Relaxed structures: RbMgF3

In RbMgF3, every Rb atom was replaced by K or Cs. Each began in the structure of RbMgF3, and the atoms and the lattice relaxed within its symmetry.

RbMgF3 (Pm-3m), relaxed in PBEsol (GPAW):
{"group": "Pm-3m", "cell": {"a": 4.063}, "sites": [["F", "3c", 0, 0.5, 0.5], ["Mg", "1b", 0.5, 0.5, 0.5], ["Rb", "1a", 0, 0, 0]]}

RbMgF3 (Pm-3m), relaxed in WC (ABINIT):
{"group": "Pm-3m", "cell": {"a": 4.069}, "sites": [["F", "3c", 0, 0.5, 0.5], ["Mg", "1b", 0.5, 0.5, 0.5], ["Rb", "1a", 0, 0, 0]]}

RbMgF3 (Pm-3m), relaxed in r2SCAN+D3(BJ) (GPAW):
{"group": "Pm-3m", "cell": {"a": 4.047}, "sites": [["F", "3c", 0, 0.5, 0.5], ["Mg", "1b", 0.5, 0.5, 0.5], ["Rb", "1a", 0, 0, 0]]}

KMgF3 (Pm-3m), relaxed in WC (ABINIT):
{"group": "Pm-3m", "cell": {"a": 3.998}, "sites": [["F", "3c", 0, 0.5, 0.5], ["K", "1a", 0, 0, 0], ["Mg", "1b", 0.5, 0.5, 0.5]]}

KMgF3 (Pm-3m), relaxed in r2SCAN+D3(BJ) (GPAW):
{"group": "Pm-3m", "cell": {"a": 3.965}, "sites": [["F", "3c", 0, 0.5, 0.5], ["K", "1a", 0, 0, 0], ["Mg", "1b", 0.5, 0.5, 0.5]]}

CsMgF3 (Pm-3m), relaxed in PBEsol (GPAW):
{"group": "Pm-3m", "cell": {"a": 4.181}, "sites": [["Cs", "1a", 0, 0, 0], ["F", "3c", 0, 0.5, 0.5], ["Mg", "1b", 0.5, 0.5, 0.5]]}

CsMgF3 (Pm-3m), relaxed in WC (ABINIT):
{"group": "Pm-3m", "cell": {"a": 4.188}, "sites": [["Cs", "1a", 0, 0, 0], ["F", "3c", 0, 0.5, 0.5], ["Mg", "1b", 0.5, 0.5, 0.5]]}

CsMgF3 (Pm-3m), relaxed in r2SCAN+D3(BJ) (GPAW):
{"group": "Pm-3m", "cell": {"a": 4.183}, "sites": [["Cs", "1a", 0, 0, 0], ["F", "3c", 0, 0.5, 0.5], ["Mg", "1b", 0.5, 0.5, 0.5]]}

KMgF3 (Pm-3m), held on the lattice of RbMgF3, relaxed in PBEsol (GPAW):
{"group": "Pm-3m", "cell": {"a": 4.063}, "sites": [["F", "3c", 0, 0.5, 0.5], ["K", "1a", 0, 0, 0], ["Mg", "1b", 0.5, 0.5, 0.5]]}

KMgF3 (Pm-3m), held on the lattice of RbMgF3, relaxed in WC (ABINIT):
{"group": "Pm-3m", "cell": {"a": 4.069}, "sites": [["F", "3c", 0, 0.5, 0.5], ["K", "1a", 0, 0, 0], ["Mg", "1b", 0.5, 0.5, 0.5]]}

KMgF3 (Pm-3m), held on the lattice of RbMgF3, relaxed in r2SCAN+D3(BJ) (GPAW):
{"group": "Pm-3m", "cell": {"a": 4.047}, "sites": [["F", "3c", 0, 0.5, 0.5], ["K", "1a", 0, 0, 0], ["Mg", "1b", 0.5, 0.5, 0.5]]}
